Relaxed structures: Ga2Te3

In Ga2Te3, every Ga atom was replaced by Al or Bi. Each began in the structure of Ga2Te3, and the atoms and the lattice relaxed within its symmetry.

Ga2Te3 (Imm2), relaxed in PBEsol (VASP):
{"group": "Imm2", "cell": {"a": 4.142, "b": 12.434, "c": 5.943}, "sites": [["Ga", "4d", 0, 0.1613, 0.0005], ["Te", "2a", 0, 0, 0.2697], ["Te", "4d", 0, 0.3478, 0.216]]}

Ga2Te3 (Imm2), relaxed in PBEsol+D3 (GPAW):
{"group": "Imm2", "cell": {"a": 4.113, "b": 12.313, "c": 5.846}, "sites": [["Ga", "4d", 0, 0.1609, 0.0006], ["Te", "2a", 0, 0, 0.2777], ["Te", "4d", 0, 0.3501, 0.212]]}

Ga2Te3 (Imm2), relaxed in MS1 (VASP):
{"group": "Imm2", "cell": {"a": 4.19, "b": 12.73, "c": 6.143}, "sites": [["Ga", "4d", 0, 0.161, 0.0005], ["Te", "2a", 0, 0, 0.2503], ["Te", "4d", 0, 0.34, 0.2258]]}

Ga2Te3 (Imm2), relaxed in HSE06 (VASP):
{"group": "Imm2", "cell": {"a": 4.171, "b": 12.614, "c": 6.086}, "sites": [["Ga", "4d", 0, 0.3386, 0.0001], ["Te", "2b", 0, 0.5, 0.745], ["Te", "4d", 0, 0.158, 0.776]]}

Ga2Te3 (Imm2), relaxed in vdW-DF-C09 (SIESTA):
{"group": "Imm2", "cell": {"a": 4.15, "b": 12.496, "c": 5.956}, "sites": [["Ga", "4d", 0, 0.1611, 0.9987], ["Te", "2a", 0, 0, 0.7239], ["Te", "4d", 0, 0.3502, 0.7879]]}

Al2Te3 (Imm2), relaxed in PBEsol (VASP):
{"group": "Imm2", "cell": {"a": 4.153, "b": 12.509, "c": 6.025}, "sites": [["Al", "4d", 0, 0.1605, 0.9996], ["Te", "2a", 0, 0, 0.2631], ["Te", "4d", 0, 0.3444, 0.2203]]}

Al2Te3 (Imm2), relaxed in PBEsol+D3 (GPAW):
{"group": "Imm2", "cell": {"a": 4.123, "b": 12.392, "c": 5.937}, "sites": [["Al", "4d", 0, 0.1601, 0.0002], ["Te", "2a", 0, 0, 0.7304], ["Te", "4d", 0, 0.3464, 0.7832]]}

Al2Te3 (Imm2), relaxed in MS1 (VASP):
{"group": "Imm2", "cell": {"a": 4.213, "b": 12.768, "c": 6.212}, "sites": [["Al", "4d", 0, 0.3384, 0.9984], ["Te", "2b", 0, 0.5, 0.2432], ["Te", "4d", 0, 0.1627, 0.2314]]}

Bi2Te3 (Imm2), relaxed in PBEsol (VASP):
{"group": "Imm2", "cell": {"a": 4.382, "b": 16.721, "c": 4.718}, "sites": [["Bi", "4d", 0, 0.3362, 0.0622], ["Te", "2b", 0, 0.5, 0.3062], ["Te", "4d", 0, 0.1368, 0.1361]]}

Bi2Te3 (Imm2), relaxed in PBEsol+D3 (GPAW):
{"group": "Imm2", "cell": {"a": 4.416, "b": 16.663, "c": 4.535}, "sites": [["Bi", "4d", 0, 0.1643, 0.068], ["Te", "2a", 0, 0, 0.313], ["Te", "4d", 0, 0.3622, 0.1269]]}

Bi2Te3 (Imm2), relaxed in MS1 (VASP):
{"group": "Imm2", "cell": {"a": 4.413, "b": 17.106, "c": 4.734}, "sites": [["Bi", "4d", 0, 0.1601, 0.9351], ["Te", "2a", 0, 0, 0.7005], ["Te", "4d", 0, 0.3569, 0.8633]]}

Bi2Te3 (Imm2), relaxed in vdW-DF-C09 (SIESTA):
{"group": "Imm2", "cell": {"a": 4.388, "b": 16.486, "c": 4.796}, "sites": [["Bi", "4d", 0, 0.1691, 0.9416], ["Te", "2a", 0, 0, 0.6977], ["Te", "4d", 0, 0.3708, 0.8582]]}

Al2Te3 (Imm2), held on the lattice of Ga2Te3, relaxed in PBEsol (VASP):
{"group": "Imm2", "cell": {"a": 4.142, "b": 12.435, "c": 5.943}, "sites": [["Al", "4d", 0, 0.3397, 0.9997], ["Te", "2b", 0, 0.5, 0.2686], ["Te", "4d", 0, 0.1539, 0.2174]]}

Al2Te3 (Imm2), held on the lattice of Ga2Te3, relaxed in PBEsol+D3 (GPAW):
{"group": "Imm2", "cell": {"a": 4.113, "b": 12.313, "c": 5.846}, "sites": [["Al", "4d", 0, 0.1599, 0.0002], ["Te", "2a", 0, 0, 0.7245], ["Te", "4d", 0, 0.3481, 0.7861]]}

Al2Te3 (Imm2), held on the lattice of Ga2Te3, relaxed in MS1 (VASP):
{"group": "Imm2", "cell": {"a": 4.192, "b": 12.742, "c": 6.145}, "sites": [["Al", "4d", 0, 0.1612, 0.9989], ["Te", "2a", 0, 0, 0.2478], ["Te", "4d", 0, 0.3384, 0.2286]]}

Al2Te3 (Imm2), held on the lattice of Ga2Te3, relaxed in r2SCAN (VASP):
{"group": "Imm2", "cell": {"a": 4.184, "b": 12.637, "c": 6.097}, "sites": [["Al", "4d", 0, 0.3393, 0.9988], ["Te", "2b", 0, 0.5, 0.2518], ["Te", "4d", 0, 0.1602, 0.2267]]}

Al2Te3 (Imm2), held on the lattice of Ga2Te3, relaxed in HSE06 (VASP):
{"group": "Imm2", "cell": {"a": 4.171, "b": 12.61, "c": 6.087}, "sites": [["Al", "4d", 0, 0.3394, 0.9988], ["Te", "2b", 0, 0.5, 0.2522], ["Te", "4d", 0, 0.1601, 0.2265]]}
